Relaxed structures: Ni5PdGe3

In Ni5PdGe3, every Pd atom was replaced by Co or Ir. Each began in the structure of Ni5PdGe3, and the atoms and the lattice relaxed within its symmetry.

Ni5PdGe3 (Amm2), relaxed in PBEsol:
{"group": "Amm2", "cell": {"a": 3.009, "b": 11.257, "c": 6.46}, "sites": [["Ge", "2a", 0, 0, 0.9936], ["Ge", "4e", 0.5, 0.1717, 0.5031], ["Ni", "2b", 0.5, 0, 0.722], ["Ni", "4d", 0, 0.1893, 0.8096], ["Ni", "4e", 0.5, 0.1417, 0.1383], ["Pd", "2a", 0, 0, 0.3823]]}

Ni5PdGe3 (Amm2), relaxed in HSE06 (doubtful: it relaxed to a cell whose proportions differ from the given one's by over 8%):
{"group": "Amm2", "cell": {"a": 3.298, "b": 10.827, "c": 6.212}, "sites": [["Ge", "2a", 0, 0, 0.9923], ["Ge", "4e", 0.5, 0.1721, 0.5032], ["Ni", "2b", 0.5, 0, 0.7378], ["Ni", "4d", 0, 0.1967, 0.8026], ["Ni", "4e", 0.5, 0.1319, 0.1302], ["Pd", "2a", 0, 0, 0.398]]}

Ni5PdGe3 (Amm2), relaxed in HISS (doubtful: it relaxed to a cell whose proportions differ from the given one's by over 8%):
{"group": "Amm2", "cell": {"a": 3.282, "b": 10.756, "c": 6.173}, "sites": [["Ge", "2a", 0, 0, 0.992], ["Ge", "4e", 0.5, 0.1724, 0.5033], ["Ni", "2b", 0.5, 0, 0.7386], ["Ni", "4d", 0, 0.1971, 0.8021], ["Ni", "4e", 0.5, 0.1315, 0.1299], ["Pd", "2a", 0, 0, 0.3989]]}

CoNi5Ge3 (Amm2), spin-polarized, relaxed in r2SCAN (doubtful):
{"group": "Amm2", "cell": {"a": 2.821, "b": 11.326, "c": 6.559}, "sites": [["Co", "2a", 0, 0, 0.3734], ["Ge", "2a", 0, 0, 0.9998], ["Ge", "4e", 0.5, 0.1668, 0.4999], ["Ni", "2b", 0.5, 0, 0.7097], ["Ni", "4d", 0, 0.1871, 0.8137], ["Ni", "4e", 0.5, 0.1453, 0.145]]}

Ni5IrGe3 (Amm2), relaxed in r2SCAN:
{"group": "Amm2", "cell": {"a": 2.854, "b": 11.527, "c": 6.626}, "sites": [["Ge", "2a", 0, 0, 0.9969], ["Ge", "4e", 0.5, 0.1688, 0.5018], ["Ir", "2a", 0, 0, 0.3734], ["Ni", "2b", 0.5, 0, 0.72], ["Ni", "4d", 0, 0.1865, 0.8134], ["Ni", "4e", 0.5, 0.1497, 0.1397]]}

Ni5IrGe3 (Amm2), relaxed in HSE06:
{"group": "Amm2", "cell": {"a": 2.885, "b": 11.44, "c": 6.572}, "sites": [["Ge", "2a", 0, 0, 0.9982], ["Ge", "4e", 0.5, 0.1686, 0.5014], ["Ir", "2a", 0, 0, 0.3767], ["Ni", "2b", 0.5, 0, 0.725], ["Ni", "4d", 0, 0.1884, 0.8112], ["Ni", "4e", 0.5, 0.1483, 0.1375]]}

Ni5IrGe3 (Amm2), relaxed in HISS:
{"group": "Amm2", "cell": {"a": 2.881, "b": 11.353, "c": 6.518}, "sites": [["Ge", "2a", 0, 0, 0.9988], ["Ge", "4e", 0.5, 0.1688, 0.5013], ["Ir", "2a", 0, 0, 0.3784], ["Ni", "2b", 0.5, 0, 0.7274], ["Ni", "4d", 0, 0.1891, 0.81], ["Ni", "4e", 0.5, 0.1477, 0.1364]]}
